Relaxed structures: Ta3Sb

In Ta3Sb, a fraction x of the Sb atoms was replaced by Sn. Every composition used one cell of 8 atoms with 2 of these sites, and the atoms and the lattice relaxed.

Ta3Sb (Pm-3n), relaxed in MS2 (VASP):
{"group": "Pm-3n", "cell": {"a": 5.235}, "sites": [["Sb", "2a", 0, 0, 0], ["Ta", "6c", 0, 0.5, 0.25]]}

Ta6SnSb (Pm-3), relaxed in PBEsol (VASP):
{"group": "Pm-3", "cell": {"a": 5.253}, "sites": [["Sb", "1b", 0.5, 0.5, 0.5], ["Sn", "1a", 0, 0, 0], ["Ta", "6f", 0, 0.5, 0.2511]]}

Ta6SnSb (Pm-3), relaxed in LDA (GPAW):
{"group": "Pm-3", "cell": {"a": 5.206}, "sites": [["Sb", "1b", 0.5, 0.5, 0.5], ["Sn", "1a", 0, 0, 0], ["Ta", "6f", 0, 0.5, 0.2508]]}

Ta6SnSb (Pm-3), relaxed in MS2 (VASP):
{"group": "Pm-3", "cell": {"a": 5.249}, "sites": [["Sb", "1b", 0.5, 0.5, 0.5], ["Sn", "1a", 0, 0, 0], ["Ta", "6f", 0, 0.5, 0.2514]]}

Ta3Sn (Pm-3n), relaxed in MS2 (VASP):
{"group": "Pm-3n", "cell": {"a": 5.262}, "sites": [["Sn", "2a", 0, 0, 0], ["Ta", "6c", 0, 0.5, 0.25]]}
